Relaxed structures: CaYRh4Sn2

Films of CaYRh4Sn2 with (11-20) faces were cut to different thicknesses. Each has the bulk's composition, and bare surfaces. The in-plane lattice was held at the bulk's, and all atoms relaxed.

CaYRh4Sn2 (P-6m2), relaxed in PBEsol:
{"group": "P-6m2", "cell": {"a": 4.442, "c": 8.98}, "sites": [["Ca", "1a", 0, 0, 0], ["Rh", "2g", 0, 0, 0.3372], ["Rh", "2h", "1/3", "2/3", 0.1794], ["Sn", "2i", "2/3", "1/3", 0.2526], ["Y", "1d", "1/3", "2/3", 0.5]]}

The (11-20) surface of CaYRh4Sn2 (P-6m2), 4.4 Å film, relaxed in r2SCAN:
16
Lattice="9.1644 0 0 0 7.7261 0 0 0 15.223" pbc="T T F"
Ca 0 3.822 6.25
Sn 2.24 6.455 6.487
Sn 6.924 6.455 6.487
Rh 1.307 1.197 6.748
Rh 7.858 1.197 6.748
Y 4.582 1.38 6.664
Rh 3.195 3.912 6.691
Rh 5.969 3.912 6.691
Rh 3.195 0.049 8.532
Rh 5.969 0.049 8.532
Rh 1.307 5.06 8.475
Rh 7.858 5.06 8.475
Y 4.582 5.243 8.559
Sn 2.24 2.592 8.736
Sn 6.924 2.592 8.736
Ca 0 7.685 8.973

The (11-20) surface of CaYRh4Sn2 (P-6m2), 4.4 Å film, relaxed in PBEsol:
16
Lattice="8.9816 0 0 0 7.6945 0 0 0 15.223" pbc="T T F"
Ca 0 3.793 6.258
Sn 2.205 6.426 6.463
Sn 6.777 6.426 6.463
Y 4.491 1.388 6.638
Rh 1.31 1.207 6.743
Rh 7.672 1.207 6.743
Rh 3.126 3.883 6.692
Rh 5.856 3.883 6.692
Rh 3.126 0.036 8.531
Rh 5.856 0.036 8.531
Rh 1.31 5.054 8.48
Rh 7.672 5.054 8.48
Y 4.491 5.235 8.585
Sn 2.205 2.579 8.76
Sn 6.777 2.579 8.76
Ca 0 7.64 8.965

The (11-20) surface of CaYRh4Sn2 (P-6m2), 6.7 Å film, relaxed in r2SCAN:
24
Lattice="9.1644 0 0 0 7.7261 0 0 0 17.4461" pbc="T T F"
Ca 0 3.692 6.434
Rh 1.859 1.286 6.581
Y 4.582 1.264 6.567
Rh 7.305 1.286 6.581
Rh 3.223 3.911 6.603
Rh 5.942 3.911 6.603
Sn 2.305 6.382 6.568
Sn 6.86 6.382 6.568
Ca 0 0.195 8.723
Sn 2.323 2.685 8.723
Sn 6.841 2.685 8.723
Rh 1.325 5.166 8.723
Y 4.582 5.16 8.723
Rh 7.839 5.166 8.723
Rh 3.164 7.713 8.723
Rh 6.001 7.713 8.723
Rh 3.223 3.911 10.843
Rh 5.942 3.911 10.843
Rh 1.859 1.286 10.865
Y 4.582 1.264 10.879
Rh 7.305 1.286 10.865
Sn 2.305 6.382 10.878
Sn 6.86 6.382 10.878
Ca 0 3.692 11.012

The (11-20) surface of CaYRh4Sn2 (P-6m2), 6.7 Å film, relaxed in PBEsol:
24
Lattice="8.9816 0 0 0 7.6945 0 0 0 17.4461" pbc="T T F"
Ca 0 3.678 6.401
Rh 1.75 1.269 6.595
Y 4.491 1.302 6.555
Rh 7.232 1.269 6.595
Rh 3.141 3.89 6.615
Rh 5.841 3.89 6.615
Sn 2.267 6.369 6.568
Sn 6.714 6.369 6.568
Rh 3.116 0.002 8.723
Rh 5.866 0.002 8.723
Ca 0 0.169 8.723
Sn 2.253 2.652 8.723
Sn 6.728 2.652 8.723
Rh 1.311 5.136 8.723
Y 4.491 5.125 8.723
Rh 7.671 5.136 8.723
Rh 3.141 3.89 10.831
Rh 5.841 3.89 10.831
Rh 1.75 1.269 10.851
Y 4.491 1.302 10.891
Rh 7.232 1.269 10.851
Sn 2.267 6.369 10.878
Sn 6.714 6.369 10.878
Ca 0 3.678 11.045

The (11-20) surface of CaYRh4Sn2 (P-6m2), 8.9 Å film, relaxed in r2SCAN:
32
Lattice="9.1644 0 0 0 7.7261 0 0 0 19.6691" pbc="T T F"
Rh 1.897 1.306 6.526
Rh 7.267 1.306 6.526
Ca 0 3.766 6.544
Sn 2.382 6.398 6.526
Sn 6.783 6.398 6.526
Y 4.582 1.303 6.636
Rh 3.193 3.887 6.628
Rh 5.971 3.887 6.628
Ca 0 0.047 8.564
Rh 1.545 5.153 8.715
Rh 7.62 5.153 8.715
Rh 3.088 7.725 8.73
Rh 6.076 7.725 8.73
Sn 2.275 2.601 8.765
Sn 6.89 2.601 8.765
Y 4.582 5.128 8.751
Y 4.582 1.265 10.918
Rh 3.088 3.862 10.939
Rh 6.076 3.862 10.939
Sn 2.275 6.464 10.904
Sn 6.89 6.464 10.904
Rh 1.545 1.289 10.955
Rh 7.62 1.289 10.955
Ca 0 3.91 11.105
Rh 3.193 0.024 13.041
Rh 5.971 0.024 13.041
Y 4.582 5.166 13.033
Sn 2.382 2.535 13.143
Sn 6.783 2.535 13.143
Rh 1.897 5.169 13.143
Rh 7.267 5.169 13.143
Ca 0 7.629 13.125

The (11-20) surface of CaYRh4Sn2 (P-6m2), 8.9 Å film, relaxed in PBEsol:
32
Lattice="8.9816 0 0 0 7.6945 0 0 0 19.6691" pbc="T T F"
Ca 0 3.721 6.475
Sn 2.341 6.377 6.53
Sn 6.641 6.377 6.53
Rh 1.79 1.289 6.56
Y 4.491 1.336 6.622
Rh 7.192 1.289 6.56
Rh 3.124 3.869 6.654
Rh 5.857 3.869 6.654
Ca 0 0.052 8.571
Rh 3.043 0.005 8.73
Rh 5.938 0.005 8.73
Rh 1.472 5.128 8.709
Rh 7.51 5.128 8.709
Sn 2.211 2.588 8.781
Sn 6.771 2.588 8.781
Y 4.491 5.111 8.767
Y 4.491 1.263 10.902
Rh 3.043 3.852 10.939
Rh 5.938 3.852 10.939
Sn 2.211 6.435 10.888
Sn 6.771 6.435 10.888
Rh 1.472 1.281 10.96
Rh 7.51 1.281 10.96
Ca 0 3.899 11.099
Rh 3.124 0.022 13.015
Rh 5.857 0.022 13.015
Y 4.491 5.183 13.047
Sn 2.341 2.53 13.139
Sn 6.641 2.53 13.139
Rh 1.79 5.137 13.109
Rh 7.192 5.137 13.109
Ca 0 7.568 13.194

The (11-20) surface of CaYRh4Sn2 (P-6m2), 11.1 Å film, relaxed in r2SCAN:
40
Lattice="9.1644 0 0 0 7.7261 0 0 0 21.8921" pbc="T T F"
Rh 1.922 1.322 6.511
Rh 7.243 1.322 6.511
Ca 0 3.76 6.521
Sn 2.355 6.388 6.528
Sn 6.809 6.388 6.528
Y 4.582 1.193 6.598
Rh 3.267 3.906 6.624
Rh 5.898 3.906 6.624
Ca 0 0.094 8.569
Sn 2.344 2.62 8.728
Sn 6.821 2.62 8.728
Rh 1.518 5.148 8.704
Rh 7.646 5.148 8.704
Y 4.582 5.197 8.805
Rh 3.082 7.713 8.756
Rh 6.083 7.713 8.756
Y 4.582 1.223 10.946
Rh 1.703 1.297 10.946
Rh 7.462 1.297 10.946
Ca 0 3.793 10.946
Rh 3.068 3.888 10.946
Rh 6.097 3.888 10.946
Sn 2.187 6.417 10.946
Sn 6.977 6.417 10.946
Y 4.582 5.197 13.087
Rh 3.082 7.713 13.136
Rh 6.083 7.713 13.136
Sn 2.344 2.62 13.164
Sn 6.821 2.62 13.164
Rh 1.518 5.148 13.188
Rh 7.646 5.148 13.188
Ca 0 0.094 13.323
Y 4.582 1.193 15.294
Rh 3.267 3.906 15.268
Rh 5.898 3.906 15.268
Rh 1.922 1.322 15.381
Rh 7.243 1.322 15.381
Ca 0 3.76 15.371
Sn 2.355 6.388 15.364
Sn 6.809 6.388 15.364

The (11-20) surface of CaYRh4Sn2 (P-6m2), 11.1 Å film, relaxed in PBEsol:
40
Lattice="8.9816 0 0 0 7.6945 0 0 0 21.8921" pbc="T T F"
Ca 0 3.72 6.455
Sn 2.323 6.379 6.54
Sn 6.659 6.379 6.54
Rh 1.806 1.299 6.554
Y 4.491 1.255 6.598
Rh 7.176 1.299 6.554
Rh 3.171 3.891 6.657
Rh 5.81 3.891 6.657
Ca 0 0.091 8.586
Sn 2.268 2.599 8.748
Sn 6.714 2.599 8.748
Rh 1.44 5.129 8.703
Rh 7.542 5.129 8.703
Y 4.491 5.157 8.818
Rh 3.055 7.684 8.766
Rh 5.926 7.684 8.766
Y 4.491 1.246 10.946
Rh 1.606 1.272 10.946
Rh 7.375 1.272 10.946
Ca 0 3.783 10.946
Rh 2.99 3.865 10.946
Rh 5.992 3.865 10.946
Sn 2.144 6.388 10.946
Sn 6.838 6.388 10.946
Sn 2.268 2.599 13.144
Sn 6.714 2.599 13.144
Y 4.491 5.157 13.075
Rh 3.055 7.684 13.126
Rh 5.926 7.684 13.126
Rh 1.44 5.129 13.19
Rh 7.542 5.129 13.19
Ca 0 0.091 13.306
Rh 3.171 3.891 15.235
Rh 5.81 3.891 15.235
Rh 1.806 1.299 15.338
Y 4.491 1.255 15.295
Rh 7.176 1.299 15.338
Ca 0 3.72 15.437
Sn 2.323 6.379 15.352
Sn 6.659 6.379 15.352
